Relaxed structures: WSi2

In WSi2, one W atom in 9 was replaced by Cr, Cu or Pt. All runs used one cell of 27 atoms, in which the atoms and the lattice relaxed.

WSi2 (P6222), relaxed in HISS+SOC:
{"group": "P6_222", "cell": {"a": 4.555, "c": 6.559}, "sites": [["Si", "6i", 0.1631, 0.3263, 0], ["W", "3c", 0, 0.5, "2/3"]]}

Cr substituting for W in WSi2 (P6222), 1 in 9, relaxed in r2SCAN:
27
Lattice="-6.8342 3.9588 -0.0003 -6.8342 -3.9588 -0.0003 -2.2778 3.9588 6.5744" pbc="T T T"
Si -6.804 -2.684 0.004
Si -9.139 -1.276 0.005
Si -4.556 -1.309 0
Cr -11.39 -0.003 0
W -2.272 0.001 0.003
Si -4.556 1.311 0
Si -5.683 3.317 2.146
Si -8.004 -0.638 2.194
Si -10.262 0.645 2.151
Si -5.676 0.644 2.192
W -12.519 1.973 2.187
W -7.973 1.978 2.183
W -3.427 1.987 2.19
Si -10.274 3.306 2.191
Si -7.941 4.603 2.189
Si -7.963 0.645 4.423
W -10.251 1.978 4.39
W -5.705 1.973 4.386
Si -12.542 3.317 4.428
Si -7.951 3.306 4.382
Si -3.387 3.321 4.38
Si -10.283 4.603 4.384
Si -5.714 4.603 4.382
W -7.963 5.946 4.384
W -9.118 3.96 6.571
Si -11.421 5.234 6.57
Si -9.085 6.642 6.569

Cr substituting for W in WSi2 (P6222), 1 in 9, relaxed in PBEsol:
27
Lattice="-6.8297 3.9565 -0.0004 -6.8297 -3.9565 -0.0004 -2.2762 3.9565 6.5663" pbc="T T T"
Si -6.8 -2.678 0.004
Si -9.132 -1.279 0.005
Si -4.553 -1.312 0
Cr -11.383 -0.001 -0.001
W -2.27 0 0.003
Si -4.553 1.312 0
Si -10.256 0.644 2.147
Si -5.678 3.316 2.141
Si -7.996 -0.638 2.192
Si -5.672 0.643 2.19
W -12.513 1.974 2.188
W -7.968 1.976 2.181
W -3.423 1.985 2.188
Si -10.266 3.304 2.189
Si -7.938 4.601 2.187
Si -7.957 0.644 4.418
W -10.244 1.976 4.384
W -5.699 1.974 4.378
Si -12.534 3.316 4.424
Si -7.946 3.304 4.377
Si -3.386 3.318 4.374
Si -10.274 4.601 4.379
Si -5.71 4.6 4.376
W -7.96 5.942 4.378
W -9.112 3.957 6.563
Si -11.412 5.235 6.561
Si -9.08 6.634 6.561

Cr substituting for W in WSi2 (P6222), 1 in 9, relaxed in r2SCAN+rVV10:
27
Lattice="-6.8227 3.952 -0.0003 -6.8227 -3.952 -0.0003 -2.274 3.952 6.5661" pbc="T T T"
Si -6.792 -2.679 0.004
Si -9.124 -1.274 0.005
Si -4.548 -1.308 0
Cr -11.371 -0.002 0
W -2.268 0.001 0.003
Si -4.548 1.309 0
Si -10.244 0.643 2.148
Si -5.673 3.311 2.143
Si -7.99 -0.637 2.191
Si -5.666 0.643 2.189
W -12.499 1.97 2.185
W -7.96 1.974 2.181
W -3.421 1.984 2.187
Si -10.256 3.3 2.189
Si -7.928 4.595 2.187
Si -7.949 0.643 4.417
W -10.233 1.974 4.385
W -5.695 1.97 4.38
Si -12.52 3.311 4.423
Si -7.937 3.3 4.377
Si -3.381 3.315 4.374
Si -10.265 4.595 4.379
Si -5.705 4.595 4.376
W -7.95 5.936 4.378
W -9.103 3.953 6.563
Si -11.401 5.225 6.561
Si -9.07 6.63 6.56

Cr substituting for W in WSi2 (P6222), 1 in 9, relaxed in HSE06:
27
Lattice="-6.8286 3.9576 -0.0003 -6.8286 -3.9576 -0.0003 -2.2759 3.9576 6.5529" pbc="T T T"
Si -6.797 -2.688 0.006
Si -9.132 -1.272 0.007
Si -4.552 -1.303 0
Cr -11.381 -0.004 -0.001
W -2.271 0.002 0.003
Si -4.552 1.308 0
Si -10.256 0.646 2.143
Si -5.676 3.314 2.138
Si -8 -0.635 2.186
Si -5.671 0.643 2.185
W -12.504 1.97 2.178
W -7.967 1.978 2.175
W -3.429 1.988 2.185
Si -10.265 3.305 2.185
Si -7.932 4.601 2.182
Si -7.954 0.646 4.409
W -10.242 1.978 4.378
W -5.706 1.97 4.374
Si -12.533 3.314 4.414
Si -7.944 3.305 4.367
Si -3.38 3.322 4.367
Si -10.277 4.601 4.37
Si -5.709 4.6 4.367
W -7.952 5.946 4.368
W -9.11 3.96 6.55
Si -11.412 5.227 6.546
Si -9.078 6.643 6.545

Cr substituting for W in WSi2 (P6222), 1 in 9, relaxed in HISS+SOC:
27
Lattice="-6.7986 3.9415 -0.0004 -6.7986 -3.9415 -0.0004 -2.2658 3.9415 6.5165" pbc="T T T"
Si -6.765 -2.683 0.008
Si -9.093 -1.262 0.01
Si -4.532 -1.293 0
Cr -11.331 -0.005 -0.001
W -2.262 0.003 0.002
Si -4.532 1.299 0
Si -10.211 0.643 2.131
Si -5.652 3.301 2.126
Si -7.969 -0.63 2.173
Si -5.644 0.639 2.173
W -12.446 1.962 2.165
W -7.933 1.97 2.16
W -3.416 1.98 2.175
Si -10.221 3.292 2.173
Si -7.894 4.581 2.17
Si -7.908 3.292 4.342
Si -3.362 3.311 4.343
Si -10.235 4.581 4.346
Si -5.686 4.58 4.343
W -7.915 5.921 4.341
Si -7.918 0.643 4.384
W -10.196 1.97 4.356
W -5.683 1.962 4.35
Si -12.478 3.301 4.39
W -9.069 3.944 6.514
Si -11.364 5.2 6.508
Si -9.037 6.621 6.506

Cu substituting for W in WSi2 (P6222), 1 in 9, relaxed in r2SCAN:
27
Lattice="-6.8767 4.0233 0.0156 -6.8767 -4.0233 0.0156 -2.3072 4.0233 6.5499" pbc="T T T"
Si -6.851 -2.72 0.032
Si -9.134 -1.314 0.033
Si -4.584 -1.336 0.01
Cu -11.461 -0.519 0.026
W -2.266 0.026 0.012
Si -4.584 1.169 0.01
Si -10.361 0.699 2.125
Si -8.078 -0.598 2.22
Si -5.721 0.685 2.201
W -8.026 2.041 2.234
W -3.467 2.038 2.192
W -12.582 2.059 2.214
Si -10.35 3.401 2.208
Si -5.727 3.399 2.164
Si -7.986 4.709 2.214
W -10.326 2.041 4.352
W -5.771 2.059 4.372
Si -12.626 3.399 4.422
Si -8.003 3.401 4.379
Si -3.399 3.425 4.351
Si -10.367 4.709 4.372
Si -5.755 4.709 4.37
W -8.009 6.061 4.379
Si -7.992 0.699 4.461
W -9.21 4.049 6.559
Si -11.502 5.326 6.554
Si -9.219 6.733 6.553

Cu substituting for W in WSi2 (P6222), 1 in 9, relaxed in PBEsol:
27
Lattice="-6.8662 4.0181 0.0189 -6.8662 -4.0181 0.0189 -2.3069 4.0181 6.5479" pbc="T T T"
Si -6.839 -2.717 0.037
Si -9.121 -1.319 0.037
Si -4.577 -1.343 0.013
Cu -11.444 -0.5 0.032
W -2.263 0.023 0.012
Si -4.577 1.173 0.013
Si -10.349 0.697 2.129
Si -8.065 -0.599 2.223
Si -5.714 0.685 2.203
W -8.017 2.037 2.237
W -3.463 2.036 2.191
W -12.565 2.058 2.221
Si -10.333 3.396 2.212
Si -5.72 3.396 2.165
Si -7.978 4.705 2.217
Si -3.397 3.419 4.35
W -10.311 2.037 4.355
W -5.763 2.058 4.371
Si -12.608 3.396 4.427
Si -7.995 3.396 4.381
Si -10.351 4.705 4.375
Si -5.748 4.704 4.37
W -7.999 6.054 4.382
Si -7.979 0.697 4.463
W -9.199 4.041 6.561
Si -11.489 5.319 6.555
Si -9.207 6.717 6.555

Cu substituting for W in WSi2 (P6222), 1 in 9, relaxed in r2SCAN+rVV10:
27
Lattice="-6.8636 4.0157 0.017 -6.8636 -4.0157 0.017 -2.3041 4.0157 6.5417" pbc="T T T"
Si -6.837 -2.716 0.034
Si -9.117 -1.312 0.035
Si -4.576 -1.335 0.011
Cu -11.439 -0.511 0.028
W -2.262 0.025 0.012
Si -4.576 1.169 0.011
Si -10.342 0.697 2.123
Si -8.062 -0.598 2.219
Si -5.71 0.684 2.199
W -8.013 2.036 2.232
W -3.461 2.034 2.189
W -12.56 2.056 2.215
Si -10.331 3.395 2.206
Si -5.717 3.394 2.162
Si -7.972 4.7 2.213
W -10.307 2.036 4.349
Si -3.393 3.418 4.346
W -5.759 2.056 4.366
Si -12.602 3.394 4.42
Si -7.989 3.395 4.375
Si -10.347 4.7 4.368
Si -5.745 4.7 4.366
W -7.995 6.049 4.375
Si -7.977 0.697 4.458
Si -11.483 5.315 6.547
Si -9.202 6.719 6.546
W -9.194 4.041 6.553

Cu substituting for W in WSi2 (P6222), 1 in 9, relaxed in HSE06:
27
Lattice="-6.8806 4.0151 0.0155 -6.8806 -4.0151 0.0155 -2.3084 4.0151 6.5413" pbc="T T T"
Si -6.865 -2.721 0.035
Si -9.136 -1.309 0.035
Si -4.587 -1.327 0.01
Cu -11.468 -0.459 0.026
W -2.271 0.025 0.014
Si -4.587 1.185 0.01
Si -10.363 0.696 2.137
Si -8.08 -0.602 2.214
Si -5.724 0.683 2.196
W -12.584 2.048 2.205
W -8.031 2.032 2.231
W -3.477 2.033 2.191
Si -10.358 3.389 2.206
Si -5.732 3.382 2.172
Si -7.992 4.696 2.214
W -10.332 2.032 4.347
Si -3.403 3.413 4.348
Si -8 0.696 4.441
W -5.78 2.048 4.372
Si -12.631 3.382 4.406
Si -8.005 3.389 4.372
Si -10.371 4.696 4.363
Si -5.758 4.699 4.366
W -8.006 6.048 4.371
W -9.212 4.04 6.548
Si -11.498 5.309 6.542
Si -9.227 6.721 6.542

Pt substituting for W in WSi2 (P6222), 1 in 9, relaxed in r2SCAN:
27
Lattice="-6.8408 4.0403 0.0283 -6.8408 -4.0403 0.0283 -2.3076 4.0403 6.624" pbc="T T T"
Si -4.568 -1.306 0.02
Pt -11.409 -0.528 0.048
W -6.882 0.032 0.037
Si -4.568 1.155 0.02
Si -6.821 -2.742 0.067
Si -9.074 -1.37 0.07
Si -10.336 0.712 2.195
Si -5.691 0.707 2.222
W -8.018 2.051 2.229
Si -7.952 4.719 2.249
Si -8.06 -0.599 2.254
W -3.438 2.025 2.265
W -12.509 2.088 2.269
Si -10.295 3.405 2.255
Si -5.708 3.422 2.262
W -5.776 2.088 4.423
Si -12.577 3.422 4.43
Si -7.99 3.405 4.437
Si -3.384 3.442 4.41
Si -10.333 4.719 4.443
Si -5.753 4.748 4.442
W -8.005 6.065 4.399
Si -7.949 0.712 4.497
W -10.267 2.051 4.463
W -4.562 4.073 6.626
Si -11.464 5.339 6.625
Si -9.21 6.71 6.622

Pt substituting for W in WSi2 (P6222), 1 in 9, relaxed in PBEsol:
27
Lattice="-6.833 4.0346 0.0335 -6.833 -4.0346 0.0335 -2.3101 4.0346 6.6188" pbc="T T T"
Si -4.563 -1.318 0.023
W -6.874 0.03 0.043
Si -4.563 1.155 0.023
Si -6.808 -2.741 0.073
Si -9.064 -1.374 0.076
Pt -11.396 -0.512 0.057
Si -10.325 0.71 2.201
Si -5.687 0.709 2.225
W -8.012 2.048 2.232
Si -8.048 -0.599 2.258
W -3.436 2.025 2.264
W -12.496 2.086 2.277
Si -10.283 3.402 2.261
Si -5.706 3.418 2.26
Si -7.947 4.715 2.252
W -5.773 2.086 4.421
Si -12.563 3.418 4.439
Si -7.986 3.402 4.438
Si -3.387 3.436 4.408
Si -10.322 4.715 4.447
Si -5.749 4.743 4.44
W -8 6.06 4.401
Si -7.944 0.71 4.498
W -10.257 2.048 4.467
W -4.562 4.064 6.622
Si -11.461 5.328 6.626
Si -9.204 6.695 6.623

Pt substituting for W in WSi2 (P6222), 1 in 9, relaxed in r2SCAN+rVV10:
27
Lattice="-6.8279 4.0324 0.0297 -6.8279 -4.0324 0.0297 -2.3047 4.0324 6.6149" pbc="T T T"
Si -4.559 -1.305 0.021
W -6.869 0.031 0.039
Si -4.559 1.153 0.021
Si -6.805 -2.738 0.068
Si -9.057 -1.368 0.071
Pt -11.387 -0.519 0.051
Si -10.317 0.709 2.193
Si -5.681 0.706 2.22
W -8.003 2.046 2.227
Si -7.937 4.71 2.247
Si -8.044 -0.598 2.252
W -3.432 2.021 2.261
W -12.487 2.085 2.27
Si -10.276 3.398 2.254
Si -5.698 3.416 2.259
W -5.764 2.085 4.416
Si -12.553 3.416 4.427
Si -7.976 3.398 4.432
Si -3.38 3.434 4.404
Si -10.314 4.71 4.439
Si -5.743 4.739 4.437
W -7.992 6.053 4.396
Si -7.935 0.709 4.493
W -10.248 2.046 4.459
W -4.555 4.064 6.618
Si -11.446 5.327 6.618
Si -9.194 6.696 6.615

Pt substituting for W in WSi2 (P6222), 1 in 9, relaxed in HSE06:
27
Lattice="-6.8343 4.0326 0.0322 -6.8343 -4.0326 0.0322 -2.3092 4.0326 6.6164" pbc="T T T"
Si -4.564 -1.302 0.022
W -6.875 0.036 0.04
Si -4.564 1.158 0.022
Si -6.81 -2.755 0.078
Si -9.07 -1.363 0.074
Pt -11.398 -0.516 0.055
Si -10.329 0.711 2.213
Si -5.687 0.711 2.219
W -8.017 2.046 2.219
Si -8.053 -0.6 2.251
W -3.442 2.023 2.266
W -12.493 2.085 2.272
Si -10.287 3.394 2.261
Si -5.703 3.414 2.266
Si -7.948 4.712 2.251
W -5.778 2.084 4.422
Si -12.568 3.414 4.427
Si -7.984 3.394 4.432
Si -3.384 3.432 4.41
Si -10.323 4.712 4.443
Si -5.749 4.744 4.442
W -7.995 6.056 4.395
Si -7.942 0.711 4.48
W -10.254 2.046 4.475
W -4.562 4.069 6.621
Si -11.461 5.311 6.616
Si -9.2 6.702 6.62
